Relaxed structures: Cs2SrV4O12

The amount of F in Cs2SrV4O12 was varied, by putting it in place of one O atom (2-fold site) in cells of 38 and 19 atoms. In each cell the atoms and the lattice relaxed.

F substituting for O (2-fold site) in Cs2SrV4O12 (P4/mmm), 4.17% F, spin-polarized, relaxed in PBE (Quantum ESPRESSO):
{"group": "Fmm2", "cell": {"a": 11.41, "b": 16.088, "c": 15.989}, "sites": [["Cs", "8b", 0.25, 0.25, 0.0015], ["Cs", "8d", 0.2419, 0, 0.2451], ["F", "4a", 0, 0, 0.8504], ["O", "4a", 0, 0, 0.1484], ["O", "4a", 0, 0, 0.376], ["O", "4a", 0, 0, 0.6255], ["O", "8c", 0, 0.1143, 0], ["O", "8c", 0, 0.1361, 0.5006], ["O", "16e", 0.1191, 0.1505, 0.655], ["O", "16e", 0.1192, 0.1504, 0.3459], ["O", "16e", 0.1203, 0.1535, 0.1496], ["O", "16e", 0.1214, 0.1587, 0.8507], ["Sr", "8b", 0.25, 0.25, 0.2486], ["V", "8c", 0, 0.1078, 0.1128], ["V", "8c", 0, 0.1112, 0.39], ["V", "8c", 0, 0.1112, 0.6108], ["V", "8c", 0, 0.1162, 0.8878]]}

F substituting for O (2-fold site) in Cs2SrV4O12 (P4/mmm), 8.33% F, spin-polarized, relaxed in PBE (Quantum ESPRESSO):
19
Lattice="0 0 5.7302 7.9988 0.0003 0 0.0003 8.1004 0" pbc="T T T"
F 2.254 0.008 0.02
O 5.688 0.008 0.02
V 6.171 1.766 0.02
V 1.769 1.905 0.02
O 7.967 1.945 0.02
V 1.769 6.212 0.02
O 7.967 6.169 0.02
V 6.171 6.351 0.02
O 2.401 2.548 1.408
O 5.547 2.47 1.394
O 2.401 5.57 1.407
O 5.547 5.647 1.394
Cs 4.168 0.008 2.886
Sr 4.021 4.058 2.886
Cs 7.94 4.057 2.886
O 2.401 2.548 4.364
O 5.547 2.47 4.377
O 2.401 5.57 4.364
O 5.547 5.647 4.377
